Trigonal Ge2S3Te from first principles

Ge2S3Te was modelled from Sn2S3Se (R-3m; itself made from SnS2 by substitution) by replacing Se by Te, then replacing Sn by Ge.

Method
VASP relaxed the cell in PBEsol, with PBE PAW potentials (S, Ge_d, Te), a 500 eV cutoff, Gaussian smearing of 0.1 eV. A copy was also relaxed with the machine-learned potential SevenNet-l3i5.

Computing times, on virtual CPUs of a shared server
Method | k-points | One run
PBEsol (VASP) | 5×5×5 | 3.1 min on 1 CPU
SevenNet-l3i5 | n/a | under 1 s on 1 CPU
One run is the wall time to compute the 12-atom cell from scratch, at fixed geometry with those k-points, plus any analysis of its bands, orbitals and charges, which differs between methods.

The density of states is a broadened average over interpolated bands, and can be 20% or more from the value at the Fermi level itself. The formation energy's elemental references include the S8 molecule.

Structure
The crystal is trigonal (R-3m). Its primitive cell in POSCAR format:
Ge2S3Te
1.0
3.6595 2.1128 5.4844
-3.6595 2.1128 5.4844
0 -4.2257 5.4844
S Te Ge
6 2 4
Direct
0.7598 0.2284 0.7598
0.7598 0.7598 0.2284
0.2284 0.7598 0.7598
0.2402 0.7716 0.2402
0.2402 0.2402 0.7716
0.7716 0.2402 0.2402
0.7269 0.7269 0.7269
0.2731 0.2731 0.2731
0 0.5 0
0 0 0.5
0.5 0 0
0 0 0

Properties
Method | Formation energy (eV/atom) | Volume per atom (Å³) | Bulk modulus (GPa) | Density of states within 0.4 eV of E_F (states/eV per atom)
PBEsol | −0.144 | 21.20 | n/a | 0.34
SevenNet-l3i5 | −0.098 | 22.49 | 42 | n/a

It has no band gap in PBEsol, and the states at the Fermi level are mainly S p and Te p.

Stability
At 0 K, SevenNet-l3i5 finds no imaginary vibration at the zone centre.